Relaxed structures: LaCoO3

In LaCoO3, every Co atom was replaced by Ti, Cr or Fe. Each began in the structure of LaCoO3, and the atoms and the lattice relaxed within its symmetry.

LaCoO3 (Pm-3m), spin-polarized, unstable to distortion according to a learned potential, relaxed in PBE (VASP):
{"group": "Pm-3m", "cell": {"a": 3.835}, "sites": [["Co", "1a", 0, 0, 0], ["La", "1b", 0.5, 0.5, 0.5], ["O", "3d", 0, 0, 0.5]]}

LaTiO3 (Pm-3m), unstable to distortion according to a learned potential, relaxed in PBE (VASP):
{"group": "Pm-3m", "cell": {"a": 3.955}, "sites": [["La", "1b", 0.5, 0.5, 0.5], ["O", "3d", 0, 0, 0.5], ["Ti", "1a", 0, 0, 0]]}

LaCrO3 (Pm-3m), spin-polarized, not the ground state, unstable to distortion according to a learned potential, relaxed in PBE (VASP):
{"group": "Pm-3m", "cell": {"a": 3.898}, "sites": [["Cr", "1a", 0, 0, 0], ["La", "1b", 0.5, 0.5, 0.5], ["O", "3d", 0, 0, 0.5]]}

LaFeO3 (Pm-3m), spin-polarized, unstable to distortion according to a learned potential, relaxed in PBE (VASP):
{"group": "Pm-3m", "cell": {"a": 3.869}, "sites": [["Fe", "1a", 0, 0, 0], ["La", "1b", 0.5, 0.5, 0.5], ["O", "3d", 0, 0, 0.5]]}

LaTiO3 (Pm-3m), held on the lattice of LaCoO3, relaxed in PBE (VASP):
{"group": "Pm-3m", "cell": {"a": 3.835}, "sites": [["La", "1b", 0.5, 0.5, 0.5], ["O", "3d", 0, 0, 0.5], ["Ti", "1a", 0, 0, 0]]}
